Relaxed structures: ZrWC

One point defect at a time was put into ZrWC: Zr vacancy; W vacancy; H interstitial. The perfect cell has 27 atoms. Its lattice was held, and the atoms relaxed.

A neutral Zr vacancy in ZrWC (P3m1), 27-atom cell, relaxed in PBEsol (VASP):
{"group": "R3m", "cell": {"a": 9.348, "c": 15.124}, "sites": [["C", "9b", 0.2184, 0.4368, 0.7885], ["C", "9b", 0.2192, 0.4384, 0.4457], ["C", "9b", 0.22, 0.44, 0.1165], ["W", "9b", 0.1042, 0.2084, 0.8576], ["W", "9b", 0.107, 0.2141, 0.1923], ["W", "9b", 0.1108, 0.5554, 0.1908], ["Zr", "3a", 0, 0, 0.3609], ["Zr", "3a", 0, 0, 0.6886], ["Zr", "18c", 0.0083, 0.3412, 0.6919]]}

A neutral W vacancy in ZrWC (P3m1), 27-atom cell, relaxed in PBEsol (VASP):
{"group": "R3m", "cell": {"a": 9.348, "c": 15.124}, "sites": [["C", "9b", 0.1009, 0.5504, 0.2281], ["C", "9b", 0.11, 0.555, 0.8961], ["C", "9b", 0.111, 0.2219, 0.8935], ["W", "3a", 0, 0, 0.3024], ["W", "3a", 0, 0, 0.9711], ["W", "18c", 0.0072, 0.3364, 0.635], ["Zr", "9b", 0.218, 0.109, 0.7982], ["Zr", "9b", 0.2192, 0.1096, 0.4745], ["Zr", "9b", 0.221, 0.1105, 0.1362]]}

A neutral H interstitial in ZrWC (P3m1), 27-atom cell, relaxed in PBEsol (VASP):
{"group": "R3m", "cell": {"a": 9.348, "c": 15.124}, "sites": [["C", "9b", 0.1104, 0.2207, 0.8896], ["C", "9b", 0.1111, 0.5555, 0.223], ["C", "9b", 0.1111, 0.2222, 0.2235], ["H", "3a", 0, 0, 0.0797], ["W", "3a", 0, 0, 0.3], ["W", "3a", 0, 0, 0.6321], ["W", "3a", 0, 0, 0.9627], ["W", "18c", 0.0007, 0.3336, 0.6327], ["Zr", "9b", 0.2199, 0.4399, 0.8006], ["Zr", "9b", 0.2219, 0.4438, 0.4644], ["Zr", "9b", 0.2222, 0.1111, 0.4654]]}
